Relaxed structures: InBAsSb

In InBAsSb, every Sb atom was replaced by P or Bi. Each began in the structure of InBAsSb, and the atoms and the lattice relaxed within its symmetry.

InBAsSb (R3m), relaxed in r2SCAN (VASP):
{"group": "R3m", "cell": {"a": 3.997, "c": 20.165}, "sites": [["As", "3a", 0, 0, 0.391], ["B", "3a", 0, 0, 0.4936], ["In", "3a", 0, 0, 0.0026], ["Sb", "3a", 0, 0, 0.8628]]}

InBAsSb (R3m), relaxed in r2SCAN+D3(BJ) (VASP):
{"group": "R3m", "cell": {"a": 3.977, "c": 20.082}, "sites": [["As", "3a", 0, 0, 0.391], ["B", "3a", 0, 0, 0.4938], ["In", "3a", 0, 0, 0.0024], ["Sb", "3a", 0, 0, 0.8628]]}

InBAsSb (R3m), relaxed in PBE+D3(BJ) (CP2K):
{"group": "R3m", "cell": {"a": 3.99, "c": 20.206}, "sites": [["As", "3a", 0, 0, 0.3915], ["B", "3a", 0, 0, 0.4939], ["In", "3a", 0, 0, 0.002], ["Sb", "3a", 0, 0, 0.8625]]}

InBAsP (R3m), unstable to distortion according to a learned potential, relaxed in r2SCAN (VASP):
{"group": "R3m", "cell": {"a": 3.731, "c": 19.341}, "sites": [["As", "3a", 0, 0, 0.3937], ["B", "3a", 0, 0, 0.4994], ["In", "3a", 0, 0, 0.9936], ["P", "3a", 0, 0, 0.8633]]}

InBAsBi (R3m), relaxed in r2SCAN (VASP):
{"group": "R3m", "cell": {"a": 4.094, "c": 20.439}, "sites": [["As", "3a", 0, 0, 0.3907], ["B", "3a", 0, 0, 0.4914], ["Bi", "3a", 0, 0, 0.8628], ["In", "3a", 0, 0, 0.0051]]}

InBAsBi (R3m), relaxed in r2SCAN+D3(BJ) (VASP):
{"group": "R3m", "cell": {"a": 4.081, "c": 20.366}, "sites": [["As", "3a", 0, 0, 0.3906], ["B", "3a", 0, 0, 0.4913], ["Bi", "3a", 0, 0, 0.863], ["In", "3a", 0, 0, 0.0051]]}

InBAsBi (R3m), relaxed in PBE+D3(BJ) (CP2K):
{"group": "R3m", "cell": {"a": 4.092, "c": 20.513}, "sites": [["As", "3a", 0, 0, 0.6088], ["B", "3a", 0, 0, 0.5084], ["Bi", "3a", 0, 0, 0.1373], ["In", "3a", 0, 0, 0.9954]]}

InBAsBi (R3m), held on the lattice of InBAsSb, relaxed in r2SCAN (VASP):
{"group": "R3m", "cell": {"a": 3.997, "c": 20.159}, "sites": [["As", "3a", 0, 0, 0.3909], ["B", "3a", 0, 0, 0.492], ["Bi", "3a", 0, 0, 0.863], ["In", "3a", 0, 0, 0.0041]]}

InBAsBi (R3m), held on the lattice of InBAsSb, relaxed in PBE (Quantum ESPRESSO):
{"group": "R3m", "cell": {"a": 4.024, "c": 20.342}, "sites": [["As", "3a", 0, 0, 0.3915], ["B", "3a", 0, 0, 0.4921], ["Bi", "3a", 0, 0, 0.8626], ["In", "3a", 0, 0, 0.0037]]}

InBAsBi (R3m), held on the lattice of InBAsSb, relaxed in PBE+D3(BJ) (CP2K):
{"group": "R3m", "cell": {"a": 3.99, "c": 20.2}, "sites": [["As", "3a", 0, 0, 0.3914], ["B", "3a", 0, 0, 0.4923], ["Bi", "3a", 0, 0, 0.8628], ["In", "3a", 0, 0, 0.0035]]}
